Relaxed structures: HfTi3C2

One point defect at a time was put into HfTi3C2: C vacancy (next to 2 Hf and 4 Ti); Hf vacancy. The perfect cell has 36 atoms. Its lattice was held, and the atoms relaxed.

A neutral C vacancy (next to 2 Hf and 4 Ti) in HfTi3C2 (P-3m1), 36-atom cell, relaxed in r2SCAN:
{"group": "P-1", "cell": {"a": 8.012, "b": 8.012, "c": 8.012, "alpha": 84.63, "beta": 84.63, "gamma": 84.63}, "sites": [["C", "1b", 0, 0, 0.5], ["C", "1d", 0.5, 0, 0], ["C", "1h", 0.5, 0.5, 0.5], ["C", "2i", 0.1663, 0.6666, 0.6702], ["C", "2i", 0.1685, 0.1643, 0.1689], ["C", "2i", 0.3318, 0.3352, 0.8354], ["C", "2i", 0.3345, 0.832, 0.3339], ["Hf", "2i", 0.0771, 0.4131, 0.7483], ["Hf", "2i", 0.2528, 0.9194, 0.5878], ["Hf", "2i", 0.4134, 0.7447, 0.0784], ["Ti", "2i", 0.0741, 0.7555, 0.9072], ["Ti", "2i", 0.0756, 0.2436, 0.4087], ["Ti", "2i", 0.0909, 0.9234, 0.2588], ["Ti", "2i", 0.25, 0.4037, 0.0835], ["Ti", "2i", 0.2559, 0.0925, 0.9253], ["Ti", "2i", 0.2564, 0.5899, 0.4267], ["Ti", "2i", 0.4077, 0.5757, 0.7433], ["Ti", "2i", 0.4096, 0.0734, 0.2414], ["Ti", "2i", 0.4229, 0.2607, 0.5929]]}

A neutral C vacancy (next to 2 Hf and 4 Ti) in HfTi3C2 (P-3m1), 36-atom cell, relaxed in PBEsol:
{"group": "P-1", "cell": {"a": 7.947, "b": 7.947, "c": 7.947, "alpha": 84.55, "beta": 84.55, "gamma": 84.55}, "sites": [["C", "1c", 0, 0.5, 0], ["C", "1d", 0.5, 0, 0], ["C", "1h", 0.5, 0.5, 0.5], ["C", "2i", 0.1643, 0.6684, 0.6651], ["C", "2i", 0.1691, 0.1682, 0.1644], ["C", "2i", 0.3299, 0.8338, 0.3337], ["C", "2i", 0.334, 0.3344, 0.8319], ["Hf", "2i", 0.0782, 0.4131, 0.7446], ["Hf", "2i", 0.2515, 0.9233, 0.5873], ["Hf", "2i", 0.4117, 0.7468, 0.0804], ["Ti", "2i", 0.0744, 0.7444, 0.9081], ["Ti", "2i", 0.0836, 0.2495, 0.4038], ["Ti", "2i", 0.0926, 0.9258, 0.2452], ["Ti", "2i", 0.2419, 0.4094, 0.0739], ["Ti", "2i", 0.2566, 0.5918, 0.4244], ["Ti", "2i", 0.2584, 0.0909, 0.9233], ["Ti", "2i", 0.4071, 0.5775, 0.7396], ["Ti", "2i", 0.409, 0.0757, 0.2437], ["Ti", "2i", 0.4267, 0.2565, 0.5897]]}

A neutral Hf vacancy in HfTi3C2 (P-3m1), 36-atom cell, relaxed in r2SCAN:
{"group": "R3", "cell": {"a": 10.787, "c": 15.12}, "sites": [["C", "9b", 0.0019, 0.8353, 0.6661], ["C", "9b", 0.0057, 0.3387, 0.9979], ["C", "9b", 0.1613, 0.6667, 0.0024], ["C", "9b", 0.1669, 0.1645, 0.0021], ["Hf", "3a", 0, 0, 0.5788], ["Hf", "3a", 0, 0, 0.9141], ["Hf", "9b", 0.0022, 0.6632, 0.4219], ["Ti", "9b", 0.0001, 0.5062, 0.5922], ["Ti", "9b", 0.0005, 0.1673, 0.7415], ["Ti", "9b", 0.0005, 0.5056, 0.9257], ["Ti", "9b", 0.0008, 0.1707, 0.0747], ["Ti", "9b", 0.1604, 0.0007, 0.4047], ["Ti", "9b", 0.1642, 0.3335, 0.5911]]}

A neutral Hf vacancy in HfTi3C2 (P-3m1), 36-atom cell, relaxed in PBEsol:
{"group": "R3", "cell": {"a": 10.692, "c": 15.015}, "sites": [["C", "9b", 0.0003, 0.8295, 0.6686], ["C", "9b", 0.0012, 0.8349, 0.9993], ["C", "9b", 0.0048, 0.3376, 0.3318], ["C", "9b", 0.1671, 0.1652, 0.3351], ["Hf", "3a", 0, 0, 0.2469], ["Hf", "3a", 0, 0, 0.9119], ["Hf", "9b", 0.0024, 0.6641, 0.7551], ["Ti", "9b", 0.0006, 0.1677, 0.075], ["Ti", "9b", 0.0008, 0.1695, 0.4085], ["Ti", "9b", 0.0011, 0.5044, 0.2587], ["Ti", "9b", 0.1614, 0.001, 0.7387], ["Ti", "9b", 0.1619, 0.8282, 0.2587], ["Ti", "9b", 0.1643, 0.3337, 0.9245]]}
